Monoclinic La2HfNbN2O4 from first principles

La2HfNbN2O4 was modelled from LaTiNO2 (I212121) by replacing Ti by Hf, then replacing 50% of the Hf by Nb in an ordered pattern.

We optimised the atoms and lattice with plane-wave r2SCAN in VASP, keeping the symmetry. For comparison we relaxed it with the machine-learned potential MACE-MPA-0.

Computing times, on virtual CPUs of a shared Intel Xeon server
Method | k-points | One run
r2SCAN (VASP) | 7×7×7 | 3.6 min on 8 CPUs
LAK (VASP) | 7×7×7 | 8.5 min on 6 CPUs
MACE-MPA-0 | n/a | under 1 s on 1 CPU
One run is the wall time to compute the 10-atom cell from scratch, at fixed geometry with those k-points, plus any analysis of its bands, orbitals and charges, which differs between methods.

The density of states is a broadened average over interpolated bands, and can be 20% or more from the value at the Fermi level itself.

The crystal is monoclinic (C2). Its primitive cell in extended XYZ format, in Å:
10
Lattice="-2.9118 2.9013 4.0011 2.9118 -2.9083 4.0062 2.9118 2.9083 -4.0062" pbc="T T T"
N -0.022 1.477 5.615
N 2.89 1.421 2.389
O 1.427 -0.537 3.989
O 1.427 0.533 0.015
O 0.002 4.354 1.565
O 0.002 1.453 2.433
Nb 1.581 -0.002 2.002
Hf 1.393 -0.005 6.005
La 1.473 2.81 4.005
La 1.473 2.996 -0.007

Formation energy (eV/atom): r2SCAN gives −2.930, MACE-MPA-0 gives −2.729
Volume per atom (Å³): r2SCAN gives 13.55, MACE-MPA-0 gives 13.70
Bulk modulus (GPa): MACE-MPA-0 gives 174
Density of states within 0.4 eV of E_F (states/eV per atom): r2SCAN gives 0.35

It has no band gap in r2SCAN.

At 0 K, MACE-MPA-0 finds it unstable, with imaginary vibration in a supercell of 80 atoms (down to 53i cm⁻¹). Its r2SCAN energy of mixing from LaHfNO2 and LaNbNO2 in the I212121 structure is +33 meV/atom.